Trigonal CaPbO3 from first principles

CaPbO3 was derived from CaSnO3 (R-3) by replacing Sn by Pb.

Method
Structure relaxed by r2SCAN in our DFT code. Relaxed separately: the hybrid HSE06 (our DFT code), PBEsol (our DFT code) and the machine-learned potential MACE-MPA-0+D3(BJ).

Computing times, on virtual CPUs of a shared AMD EPYC server
Method | k-points | One run
r2SCAN (our DFT code) | 6×6×6 | 42 s on 1 CPU
PBEsol (our DFT code) | 6×6×6 | 29 s on 1 CPU
r2SCAN+rVV10 (our DFT code) | 6×6×6 | 32 s on 1 CPU
TM (VASP) | 6×6×6 | not given
PBE0 (our DFT code) | 3×3×3 | 31 s on 1 CPU
HSE06 (our DFT code) | 3×3×3 | 30 s on 1 CPU
MACE-MPA-0+D3(BJ) | n/a | under 1 s on 1 CPU
One run is the wall time to compute the 10-atom cell from scratch, at fixed geometry with those k-points, plus any analysis of its bands, orbitals and charges, which differs between methods. Semilocal runs correct the energies, forces and stresses of PBE0 (our DFT code) and HSE06 (our DFT code) for a coarse k-mesh, and a single run's time leaves them out.

Spin-orbit coupling is left out of the properties listed below, though the crystal holds Pb. The HSE06 k-mesh is coarse, which can put its gap about 0.05 eV off.

Properties
Band gap (eV): r2SCAN gives 1.98, HSE06 gives 2.95, PBEsol gives 1.56
Formation energy (eV/atom): r2SCAN gives −1.967, HSE06 gives −1.753, PBEsol gives −1.844, MACE-MPA-0+D3(BJ) gives −2.026
Volume per atom (Å³): r2SCAN gives 14.46, HSE06 gives 14.35, PBEsol gives 14.37, MACE-MPA-0+D3(BJ) gives 14.50
Mean static permittivity: r2SCAN gives 12.3, PBEsol gives 13.2
Bulk modulus (GPa): HSE06 gives 120, PBEsol gives 113, MACE-MPA-0+D3(BJ) gives 114
Harmonic-mean electron mass (m_e): r2SCAN gives 0.378, HSE06 gives 0.377, PBEsol gives 0.346
Harmonic-mean hole mass (m_e): HSE06 gives 2.79

In r2SCAN the gap is indirect; the valence edge is mainly O p.

Stability
At 0 K, r2SCAN finds no imaginary vibration at the zone centre.

Structure
data_CaPbO3
_symmetry_space_group_name_H-M 'R-3'
_symmetry_Int_Tables_number 148
_cell_length_a 5.711
_cell_length_b 5.711
_cell_length_c 15.357
_cell_angle_alpha 90
_cell_angle_beta 90
_cell_angle_gamma 120
loop_
_atom_site_label
_atom_site_fract_x
_atom_site_fract_y
_atom_site_fract_z
O1 0.0228 0.3055 0.254
Ca1 0 0 0.1393
Pb1 0 0 0.3514

Ca has 6 O at 2.31 to 2.44 Å; Pb has 6 O at 2.15 to 2.25 Å.